Computed properties of Ti2V2Mn (I4/mmm)

The starting structure is a calculated one from the Alexandria database (agm005925156).

Method
We optimised the atoms and lattice with plane-wave r2SCAN in our DFT code, keeping the symmetry. We then ran the hybrid HSE06 (our DFT code) on the result. For comparison we relaxed it with PBEsol (our DFT code) and the machine-learned potential MACE-MPA-0.

Computing times, on virtual CPUs of a shared AMD EPYC server
Method | k-points | One run
r2SCAN (our DFT code) | 13×13×13 | 55 s on 1 CPU
r2SCAN (VASP) | 13×13×13 | not given
PBEsol (our DFT code) | 13×13×13 | 39 s on 1 CPU
r2SCAN (our DFT code, second run) | 13×13×13 | 70 s on 1 CPU
HSE06 (our DFT code) | 12×12×12 | 39 s on 12 CPUs
MACE-MPA-0 | n/a | under 1 s on 1 CPU
One run is the wall time to compute the 5-atom cell from scratch, at fixed geometry with those k-points, plus any analysis of its bands, orbitals and charges, which differs between methods.

The properties listed below are for a state with no moment on Mn. The formation energy's elemental references include antiferromagnetic fcc Mn. HSE06 tends to make a metal's bands too wide and its moments too large, so a GGA is often nearer to measurement. The density of states is a broadened average over interpolated bands, and can be 20% or more from the value at the Fermi level itself.

Structure
The crystal is tetragonal (I4/mmm). Its primitive cell in extended XYZ format, in Å:
5
Lattice="0 -3.0466 0 -3.0466 0 0 1.5233 -1.5233 -7.5572" pbc="T T T"
Ti -1.523 -1.523 -1.416
Ti 0 -3.047 -6.142
V -1.523 -1.523 -4.349
V 0 -3.047 -3.208
Mn 0 0 0

Properties
Property | r2SCAN | HSE06 | PBEsol | MACE-MPA-0
Formation energy (eV/atom) | −0.017 | n/a | −0.097 | −0.125
Volume per atom (Å³) | 14.03 | n/a | 13.60 | 13.96
Bulk modulus (GPa) | n/a | n/a | 166 | 134
Density of states at E_F (states/eV per atom) | 1.04 | 0.62 | 1.32 | n/a
Shear modulus (GPa) | n/a | n/a | 34 | 42
Highest phonon at Γ (cm⁻¹) | n/a | n/a | 303 | 264

It has no band gap in r2SCAN, and the states at the Fermi level are mainly V d and Ti d. It has none in HSE06 either.

Stability
At 0 K, PBEsol finds no imaginary vibration at the zone centre.